Relaxed structures: IrAsTe

In IrAsTe, every As atom was replaced by P or Bi. Each began in the structure of IrAsTe, and the atoms and the lattice relaxed within its symmetry.

IrAsTe (P213), relaxed in LDA (GPAW):
{"group": "P2_13", "cell": {"a": 6.117}, "sites": [["As", "4a", 0.123, 0.877, 0.377], ["Ir", "4a", 0.0106, 0.0106, 0.0106], ["Te", "4a", 0.1228, 0.6228, 0.8772]]}

IrAsTe (P213), relaxed in SOGGA11 (VASP):
{"group": "P2_13", "cell": {"a": 6.17}, "sites": [["As", "4a", 0.1229, 0.8771, 0.3771], ["Ir", "4a", 0.0106, 0.0106, 0.0106], ["Te", "4a", 0.1231, 0.6231, 0.8769]]}

IrAsTe (P213), relaxed in LAK (VASP):
{"group": "P2_13", "cell": {"a": 6.279}, "sites": [["As", "4a", 0.1216, 0.8784, 0.3784], ["Ir", "4a", 0.0109, 0.0109, 0.0109], ["Te", "4a", 0.1211, 0.6211, 0.8789]]}

IrPTe (P213), relaxed in LDA (GPAW):
{"group": "P2_13", "cell": {"a": 5.981}, "sites": [["Ir", "4a", 0.0203, 0.0203, 0.0203], ["P", "4a", 0.1194, 0.8806, 0.3806], ["Te", "4a", 0.1219, 0.6219, 0.8781]]}

IrPTe (P213), relaxed in SOGGA11 (VASP):
{"group": "P2_13", "cell": {"a": 6.039}, "sites": [["Ir", "4a", 0.0193, 0.0193, 0.0193], ["P", "4a", 0.1193, 0.8807, 0.3807], ["Te", "4a", 0.1219, 0.6219, 0.8781]]}

IrPTe (P213), relaxed in LAK (VASP):
{"group": "P2_13", "cell": {"a": 6.122}, "sites": [["Ir", "4a", 0.02, 0.02, 0.02], ["P", "4a", 0.1179, 0.8821, 0.3821], ["Te", "4a", 0.1196, 0.6196, 0.8804]]}

IrBiTe (P213), relaxed in LDA (GPAW):
{"group": "P2_13", "cell": {"a": 6.459}, "sites": [["Bi", "4a", 0.1316, 0.8684, 0.3684], ["Ir", "4a", 0.0076, 0.4924, 0.5076], ["Te", "4a", 0.126, 0.626, 0.874]]}

IrBiTe (P213), relaxed in SOGGA11 (VASP):
{"group": "P2_13", "cell": {"a": 6.521}, "sites": [["Bi", "4a", 0.1321, 0.8679, 0.3679], ["Ir", "4a", 0.0073, 0.4926, 0.5073], ["Te", "4a", 0.127, 0.627, 0.873]]}

IrBiTe (P213), relaxed in LAK (VASP):
{"group": "P2_13", "cell": {"a": 6.675}, "sites": [["Bi", "4a", 0.1308, 0.8692, 0.3692], ["Ir", "4a", 0.0078, 0.4922, 0.5078], ["Te", "4a", 0.1247, 0.6247, 0.8753]]}

IrPTe (P213), held on the lattice of IrAsTe, relaxed in r2SCAN (VASP):
{"group": "P2_13", "cell": {"a": 6.205}, "sites": [["Ir", "4a", 0.0196, 0.0196, 0.0196], ["P", "4a", 0.1183, 0.8817, 0.3817], ["Te", "4a", 0.1196, 0.6196, 0.8804]]}

IrPTe (P213), held on the lattice of IrAsTe, relaxed in PBEsol (VASP):
{"group": "P2_13", "cell": {"a": 6.168}, "sites": [["Ir", "4a", 0.0207, 0.0207, 0.0207], ["P", "4a", 0.1193, 0.8807, 0.3807], ["Te", "4a", 0.1211, 0.6211, 0.8789]]}

IrPTe (P213), held on the lattice of IrAsTe, relaxed in LDA (GPAW):
{"group": "P2_13", "cell": {"a": 6.118}, "sites": [["Ir", "4a", 0.0199, 0.0199, 0.0199], ["P", "4a", 0.1194, 0.8806, 0.3806], ["Te", "4a", 0.1212, 0.6212, 0.8788]]}

IrPTe (P213), held on the lattice of IrAsTe, relaxed in SOGGA11 (VASP):
{"group": "P2_13", "cell": {"a": 6.17}, "sites": [["Ir", "4a", 0.0185, 0.0185, 0.0185], ["P", "4a", 0.1193, 0.8807, 0.3807], ["Te", "4a", 0.1213, 0.6213, 0.8787]]}

IrPTe (P213), held on the lattice of IrAsTe, relaxed in LAK (VASP):
{"group": "P2_13", "cell": {"a": 6.279}, "sites": [["Ir", "4a", 0.0196, 0.0196, 0.0196], ["P", "4a", 0.1172, 0.8828, 0.3828], ["Te", "4a", 0.1185, 0.6185, 0.8815]]}
